Relaxed structures: ScZnInO4

In ScZnInO4, one Sc atom in 4 was replaced by Ti, Sn or Pb. All runs used one cell of 28 atoms, in which the atoms and the lattice relaxed.

Ti substituting for Sc in ScZnInO4 (R3m), 1 in 4, spin-polarized, relaxed in PBE (VASP):
{"group": "R3m", "cell": {"a": 6.849, "c": 26.854}, "sites": [["In", "3a", 0, 0, 0.0017], ["In", "9b", 0.002, 0.501, 0.0006], ["O", "3a", 0, 0, 0.1205], ["O", "3a", 0, 0, 0.295], ["O", "3a", 0, 0, 0.7118], ["O", "3a", 0, 0, 0.863], ["O", "9b", 0.001, 0.5005, 0.2961], ["O", "9b", 0.1678, 0.3355, 0.1996], ["O", "9b", 0.1682, 0.3364, 0.0417], ["O", "9b", 0.1753, 0.3506, 0.4539], ["Sc", "9b", 0.0008, 0.5004, 0.7869], ["Ti", "3a", 0, 0, 0.7856], ["Zn", "3a", 0, 0, 0.221], ["Zn", "9b", 0, 0.5, 0.2217]]}

Sn substituting for Sc in ScZnInO4 (R3m), 1 in 4, relaxed in PBE (VASP):
{"group": "R3m", "cell": {"a": 6.947, "c": 26.799}, "sites": [["In", "3a", 0, 0, 0.4993], ["In", "9b", 0.1682, 0.3364, 0.8332], ["O", "3a", 0, 0, 0.2045], ["O", "3a", 0, 0, 0.3792], ["O", "3a", 0, 0, 0.634], ["O", "3a", 0, 0, 0.7909], ["O", "9b", 0.1667, 0.3335, 0.1256], ["O", "9b", 0.1669, 0.3339, 0.9668], ["O", "9b", 0.1675, 0.3351, 0.5373], ["O", "9b", 0.169, 0.338, 0.7122], ["Sc", "9b", 0.1678, 0.3355, 0.047], ["Sn", "3a", 0, 0, 0.7128], ["Zn", "3a", 0, 0, 0.279], ["Zn", "9b", 0.1707, 0.3413, 0.6115]]}

Pb substituting for Sc in ScZnInO4 (R3m), 1 in 4, spin-polarized, relaxed in PBE (VASP):
{"group": "R3m", "cell": {"a": 6.981, "c": 26.935}, "sites": [["In", "3a", 0, 0, 0.9998], ["In", "9b", 0.0032, 0.5016, 0.9998], ["O", "3a", 0, 0, 0.1211], ["O", "3a", 0, 0, 0.2956], ["O", "3a", 0, 0, 0.704], ["O", "3a", 0, 0, 0.8729], ["O", "9b", 0.0017, 0.5008, 0.296], ["O", "9b", 0.0019, 0.501, 0.8675], ["O", "9b", 0.0023, 0.5011, 0.7065], ["O", "9b", 0.0264, 0.5132, 0.1212], ["Pb", "3a", 0, 0, 0.7881], ["Sc", "9b", 0.0031, 0.5015, 0.7861], ["Zn", "3a", 0, 0, 0.2209], ["Zn", "9b", 0.0096, 0.5048, 0.2221]]}
